Relaxed structures: Ti2N

Films of Ti2N with (001) faces were cut to different thicknesses. Each has the bulk's composition, and bare surfaces. The in-plane lattice was held at the bulk's, and all atoms relaxed.

The (001) surface of Ti2N (P42/mnm), 4.5 Å film, relaxed in PBEsol (Quantum ESPRESSO):
9
Lattice="4.9036 0 0 0 4.9036 0 0 0 16.0028" pbc="T T F"
N 0 0 6.478
Ti 1.339 1.339 6.651
Ti 3.564 3.564 6.651
Ti 3.903 1 8.001
N 2.452 2.452 8.001
Ti 1 3.903 8.001
Ti 1.339 1.339 9.352
Ti 3.564 3.564 9.352
N 0 0 9.525

The (001) surface of Ti2N (P42/mnm), 6.0 Å film, relaxed in PBEsol (Quantum ESPRESSO):
12
Lattice="4.9036 0 0 0 4.9036 0 0 0 17.5042" pbc="T T F"
N 0 0 6.519
Ti 1.329 1.329 6.614
Ti 3.574 3.574 6.614
N 2.452 2.452 7.879
Ti 3.903 1.001 8.051
Ti 1.001 3.903 8.051
Ti 1.451 1.451 9.453
Ti 3.453 3.453 9.453
N 0 0 9.626
Ti 3.781 1.123 10.89
Ti 1.123 3.781 10.89
N 2.452 2.452 10.985
